Crystal record: Mn2Zn2OF6 (Fd-3m)

The starting structure is that of Hg2Ni2OF6 (Fd-3m), with Ni replaced by Mn, and Hg replaced by Zn.

Method
VASP relaxed the atoms and the lattice in PBE+U, with PBE PAW potentials (O, F, Mn_pv, Zn), a 520 eV cutoff, Gaussian smearing of 0.05 eV, U = 3.9 eV on Mn d and 4×4×4 k-points along the computed cell's own vectors. r2SCAN was run once at that geometry, with no U, from the same starting spins. The spins are collinear and spin–orbit coupling is left out, so no moment has an orbital part. An atom's moment is the part within a sphere round it, so the atoms' moments needn't add up to the cell's. In a test, such moments on V to Ni lay typically 0.2 to 0.4 μB from measured ordered moments. In a test, a search of spin orders like the one below ended with antiparallel spins for three in four known antiferromagnets, and with parallel ones for seven in eight ferromagnets.

Computing times, on virtual CPUs of a shared Intel Xeon server
Method | k-points | Work | Runs | Total CPU time
PBE+U (VASP) | 4×4×4 | 1 cell of 22 atoms, relaxed | 6 | 2.8 h
r2SCAN (VASP) | 4×4×4 | 1 cell of 22 atoms, fixed geometry | 1 | 68 min
A total includes any relaxation, mostly from another method's geometry, and further runs for band edges, spin states, other properties or references, whose cells and meshes can differ.

A machine-learned potential finds that the relaxed structure, once disturbed, distorts and gains about 112 meV per atom or more. The PBE+U formation energy is against the pure elements, each relaxed by the same method but with no U on Mn. It includes the fitted corrections of Wang et al. (2021) that the Materials Project uses: −0.687 eV for each O, −0.462 eV for each F and −1.668 eV for each Mn. In a test on known compounds, such values lay typically 0.05 eV per atom from measured enthalpies, and over 0.18 in one case of ten. It doesn't show whether the crystal is stable against other compounds.

Structure
The crystal is cubic (Fd-3m). Its 22-atom cell in POSCAR format:
Mn2Zn2OF6
1.0
0 5.1601 5.1601
5.1601 0 5.1601
5.1601 5.1601 0
O F Mn Zn
2 12 4 4
Direct
0.25 0.25 0.25
0 0 0
0.7225 0.2775 0.7225
0.9725 0.9725 0.5275
0.5275 0.5275 0.9725
0.9725 0.5275 0.9725
0.9725 0.5275 0.5275
0.5275 0.9725 0.9725
0.2775 0.7225 0.7225
0.2775 0.2775 0.7225
0.7225 0.7225 0.2775
0.7225 0.2775 0.2775
0.5275 0.9725 0.5275
0.2775 0.7225 0.2775
0.125 0.625 0.625
0.625 0.125 0.625
0.625 0.625 0.125
0.625 0.625 0.625
0.125 0.125 0.625
0.125 0.125 0.125
0.625 0.125 0.125
0.125 0.625 0.125

Spin moments in μB, in the same order of atoms:
PBE+U: 0.00 0.00 0.00 0.04 −0.04 0.00 0.00 0.00 0.00 0.04 −0.04 0.00 0.00 0.00 4.65 4.65 −4.65 −4.65 0.00 0.00 0.00 0.00
r2SCAN: 0.00 0.00 0.00 0.06 −0.06 0.00 0.00 0.00 0.00 0.06 −0.06 0.00 0.00 0.00 4.58 4.58 −4.58 −4.58 0.00 0.00 0.00 0.00

Results
Net spin moment of the 22-atom cell: PBE+U gives 0.00 μB, r2SCAN gives 0.00 μB
Formation energy: PBE+U gives −2.445 eV/atom
Volume: PBE+U gives 12.49 Å³ per atom

In PBE+U the state given has antiparallel spins that cancel, and a gap at the computed k-points. Its spins started with sizes of 5 μB on Mn. The crystal was first relaxed from a start with parallel spins, and two other patterns of signs were then tried at that geometry. The lower lay 13 meV per atom of Mn below the first state, so it was relaxed in its turn and is the one given. The first had parallel spins, with a net moment of 20.00 μB for this cell. An order that wasn't tried may lie lower. The relaxation kept the symmetry of the atoms and their starting spins. Any distortions of under 0.02 Å were then averaged out.